Computed properties of Hf4Zr2Ni3Pt3Ge6 (Pmm2)

Hf4Zr2Ni3Pt3Ge6 was modelled from ZrPtGe (F-43m; itself made from TiPtGe by substitution) by making a 3 + 3 superlattice of Pt and Ni (001) planes, then replacing 66.7% of the Zr by Hf in an ordered pattern.

Method
Structure relaxed by PBEsol in our DFT code. Also run on that structure: the hybrid PBE0 (VASP). Relaxed separately: the machine-learned potential PET-OMat-S.

Computing times, on virtual CPUs of a shared Intel Xeon (Granite Rapids) server
Method | k-points | One run
PBEsol (our DFT code) | 5×5×1 | 2.1 min on 2 CPUs
r2SCAN (our DFT code) | 5×5×1 | 87 s on 2 CPUs
PBE0 (VASP) | 3×3×1 | not given
PET-OMat-S | n/a | under 1 s on 1 CPU
One run is the wall time to compute the 18-atom cell from scratch, at fixed geometry with those k-points, plus any analysis of its bands, orbitals and charges, which differs between methods.

The properties listed below are for a state with no moment on Ni. Spin-orbit coupling is left out of the properties listed below, though the crystal holds Pt.

Structure
The crystal is orthorhombic, Pmm2 (No. 25), with a = 4.200 Å, b = 4.205 Å, c = 18.059 Å. Its sites are Ge 1d (1/2, 1/2, 0.0111), 1d (1/2, 1/2, 0.3287), 1d (1/2, 1/2, 0.6628), 1a (0, 0, 0.1710), 1a (0, 0, 0.4882), 1a (0, 0, 0.8376); Hf 1a (0, 0, 0.0138), 1a (0, 0, 0.3291), 1a (0, 0, 0.6628), 1d (1/2, 1/2, 0.8378); Zr 1d (1/2, 1/2, 0.1706), 1d (1/2, 1/2, 0.4863); Ni 1b (0, 1/2, 0.0911), 1b (0, 1/2, 0.4079), 1c (1/2, 0, 0.2502); Pt 1b (0, 1/2, 0.7503), 1c (1/2, 0, 0.5758), 1c (1/2, 0, 0.9249).

Properties
Band gap (eV): PBEsol gives 0.38, PBE0 gives 1.32
Formation energy (eV/atom): PBEsol gives −0.886, PET-OMat-S gives −0.850
Volume per atom (Å³): PBEsol gives 17.72, PET-OMat-S gives 18.28
Bulk modulus (GPa): PET-OMat-S gives 139

In PBEsol the gap is direct in this ordered cell.

Stability
At 0 K, PET-OMat-S finds no imaginary vibration in a supercell of 72 atoms.